Relaxed structures: Y3Au2

One point defect at a time was put into Y3Au2: Y vacancy (14-fold site); Au vacancy; H interstitial. The perfect cell has 30 atoms. Its lattice was held, and the atoms relaxed.

Y3Au2 (P4/mbm), relaxed in PBEsol (VASP):
{"group": "P4/mbm", "cell": {"a": 8.046, "c": 3.752}, "sites": [["Au", "4g", 0.132, 0.632, 0], ["Y", "2a", 0, 0, 0], ["Y", "4h", 0.1625, 0.3375, 0.5]]}

A neutral Y vacancy (14-fold site) in Y3Au2 (P4/mbm), 30-atom cell, relaxed in PBEsol (VASP):
{"group": "P4/m", "cell": {"a": 8.046, "c": 11.257}, "sites": [["Au", "4j", 0.1169, 0.6456, 0], ["Au", "8l", 0.1302, 0.6353, 0.3298], ["Y", "1a", 0, 0, 0], ["Y", "2g", 0, 0, 0.3296], ["Y", "2h", 0.5, 0.5, 0.3485], ["Y", "4k", 0.1649, 0.3402, 0.5], ["Y", "8l", 0.1817, 0.3566, 0.1635]]}

A neutral Au vacancy in Y3Au2 (P4/mbm), 30-atom cell, relaxed in PBEsol (VASP):
{"group": "Amm2", "cell": {"a": 11.257, "b": 11.379, "c": 11.379}, "sites": [["Au", "2a", 0, 0, 0.3734], ["Au", "4c", 0.3299, 0, 0.3685], ["Au", "4c", 0.334, 0, 0.6311], ["Au", "4d", 0, 0.1318, 0.9983], ["Au", "8f", 0.3325, 0.1324, 0.9994], ["Y", "2b", 0.5, 0, 0.164], ["Y", "2b", 0.5, 0, 0.8393], ["Y", "4c", 0.1685, 0, 0.8348], ["Y", "4c", 0.1687, 0, 0.1613], ["Y", "4d", 0, 0.241, 0.2551], ["Y", "4e", 0.5, 0.1625, 0.4947], ["Y", "8f", 0.1673, 0.1621, 0.503], ["Y", "8f", 0.3325, 0.2486, 0.7485]]}

A neutral H interstitial in Y3Au2 (P4/mbm), 30-atom cell, relaxed in PBEsol (VASP):
31
Lattice="8.046 0 0 0 8.046 0 0 0 11.2569" pbc="T T T"
Au 6.995 2.942 0.034
Y 4.065 4.078 0.042
Au 1.08 5.068 0.013
Au 5.086 6.975 0.021
Y 5.17 1.368 1.876
Y 1.403 2.69 1.876
H 3.644 3.009 1.876
Y 6.793 5.322 1.876
Y 2.663 6.779 1.876
Au 6.995 2.942 3.719
Y 4.065 4.078 3.71
Au 1.08 5.068 3.739
Au 5.086 6.975 3.731
Y 8.01 0.003 3.756
Au 2.912 0.987 3.863
Y 5.316 1.301 5.623
Y 1.317 2.734 5.626
Y 6.753 5.322 5.63
Y 2.715 6.691 5.647
Y 0.009 0.01 7.505
Au 2.959 1.051 7.505
Au 6.982 2.952 7.505
Y 4.04 3.991 7.505
Au 1.055 5.077 7.505
Au 5.088 6.966 7.505
Y 5.316 1.301 9.387
Y 1.317 2.734 9.384
Y 6.753 5.322 9.379
Y 2.715 6.691 9.362
Au 2.912 0.987 11.147
Y 8.01 0.003 11.253
